Relaxed structures: BiSbTe3

Sheets with different numbers of layers were taken from layered BiSbTe3, stacked as in the bulk. Each sheet stands free in vacuum, and its atoms and in-plane lattice relaxed.

A sheet of BiSbTe3 (Cm), 1 layer, relaxed in PBE+D3(BJ) (VASP):
10
Lattice="12.1833 -0.0047 0 -0.7617 4.245 0 0 0 16.3972" pbc="T T F"
Te 2.959 2.722 6.338
Te 10.552 1.893 6.508
Sb 1.466 0.263 6.573
Te 6.099 1.094 6.904
Sb 7.842 3.598 6.953
Bi 10.929 1.961 9.344
Te 1.298 0.233 9.439
Te 8.149 3.653 9.746
Bi 5.893 1.057 9.864
Te 3.588 2.835 10.264

A sheet of BiSbTe3 (Cm), 2 layers, relaxed in PBE+D3(BJ) (VASP):
20
Lattice="12.1365 -0.0102 0 -0.7607 4.2393 0 0 0 22.6234" pbc="T T F"
Te 3.076 2.74 6.47
Sb 1.552 0.279 6.718
Te 6.313 1.133 6.804
Te 10.719 1.923 6.823
Sb 8.094 3.64 6.817
Te 1.437 0.258 9.615
Bi 6.129 1.1 9.733
Te 8.284 3.674 9.666
Bi 11.03 1.979 9.774
Te 3.701 2.852 9.912
Te 10.092 3.999 12.742
Sb 3.603 0.647 12.83
Te 5.524 3.179 12.841
Sb 8.507 1.526 12.917
Te 1.105 2.386 12.968
Te 3.872 0.695 15.722
Te 8.382 1.504 15.761
Bi 5.8 3.229 15.777
Bi 0.931 2.355 15.957
Te 10.723 4.112 16.282

A sheet of BiSbTe3 (Cm), 2 layers, relaxed in r2SCAN+D3(BJ) (VASP):
20
Lattice="12.526 0.0669 0 -0.7582 4.2253 0 0 0 22.6234" pbc="T T F"
Te 2.885 2.698 6.213
Sb 1.418 0.255 6.522
Te 10.83 1.943 6.632
Te 6.41 1.15 6.794
Sb 8.179 3.648 6.754
Te 1.26 0.226 9.395
Bi 11.24 2.017 9.508
Te 8.453 3.697 9.554
Bi 6.19 1.111 9.701
Te 3.814 2.865 9.952
Te 10.474 4.06 12.722
Sb 8.937 1.604 12.936
Te 5.809 3.223 12.934
Sb 3.864 0.693 13.082
Te 1.383 2.429 13.21
Te 8.784 1.576 15.751
Bi 6.201 3.293 15.805
Te 4.241 0.761 15.908
Bi 1.176 2.392 16.179
Te 11.417 4.229 16.577
